Relaxed structures: NiZn7

Biaxial strain was applied to NiZn7 in the (111) plane. Positive strain is tensile. The atoms and the rest of the lattice relaxed, so that the only stress is the imposed one.

NiZn7 (Fm-3m), -1.2% biaxial strain in the (111) plane, relaxed in r2SCAN (VASP):
{"group": "R-3m", "cell": {"a": 5.25, "c": 13.13}, "sites": [["Ni", "3a", 0, 0, 0], ["Zn", "3b", 0, 0, 0.5], ["Zn", "9d", 0, 0.5, 0.5], ["Zn", "9e", 0, 0.5, 0]]}

NiZn7 (Fm-3m), -1.2% biaxial strain in the (111) plane, relaxed in PBEsol (VASP):
{"group": "R-3m", "cell": {"a": 5.229, "c": 13.098}, "sites": [["Ni", "3a", 0, 0, 0], ["Zn", "3b", 0, 0, 0.5], ["Zn", "9d", 0, 0.5, 0.5], ["Zn", "9e", 0, 0.5, 0]]}

NiZn7 (Fm-3m), -2.4% biaxial strain in the (111) plane, relaxed in r2SCAN (VASP):
{"group": "R-3m", "cell": {"a": 5.186, "c": 13.278}, "sites": [["Ni", "3a", 0, 0, 0], ["Zn", "3b", 0, 0, 0.5], ["Zn", "9d", 0, 0.5, 0.5], ["Zn", "9e", 0, 0.5, 0]]}

NiZn7 (Fm-3m), -2.4% biaxial strain in the (111) plane, relaxed in PBEsol (VASP):
{"group": "R-3m", "cell": {"a": 5.165, "c": 13.276}, "sites": [["Ni", "3a", 0, 0, 0], ["Zn", "3b", 0, 0, 0.5], ["Zn", "9d", 0, 0.5, 0.5], ["Zn", "9e", 0, 0.5, 0]]}

NiZn7 (Fm-3m), -3.6% biaxial strain in the (111) plane, relaxed in r2SCAN (VASP):
{"group": "R-3m", "cell": {"a": 5.122, "c": 13.528}, "sites": [["Ni", "3a", 0, 0, 0], ["Zn", "3b", 0, 0, 0.5], ["Zn", "9d", 0, 0.5, 0.5], ["Zn", "9e", 0, 0.5, 0]]}

NiZn7 (Fm-3m), -3.6% biaxial strain in the (111) plane, relaxed in PBEsol (VASP):
{"group": "R-3m", "cell": {"a": 5.102, "c": 13.545}, "sites": [["Ni", "3a", 0, 0, 0], ["Zn", "3b", 0, 0, 0.5], ["Zn", "9d", 0, 0.5, 0.5], ["Zn", "9e", 0, 0.5, 0]]}

NiZn7 (Fm-3m), -3.6% biaxial strain in the (111) plane, other dimensions held, relaxed in r2SCAN (VASP):
{"group": "R-3m", "cell": {"a": 5.122, "c": 13.016}, "sites": [["Ni", "3a", 0, 0, 0], ["Zn", "3b", 0, 0, 0.5], ["Zn", "9d", 0, 0.5, 0.5], ["Zn", "9e", 0, 0.5, 0]]}

NiZn7 (Fm-3m), -3.6% biaxial strain in the (111) plane, other dimensions held, relaxed in PBEsol (VASP):
{"group": "R-3m", "cell": {"a": 5.102, "c": 12.964}, "sites": [["Ni", "3a", 0, 0, 0], ["Zn", "3b", 0, 0, 0.5], ["Zn", "9d", 0, 0.5, 0.5], ["Zn", "9e", 0, 0.5, 0]]}
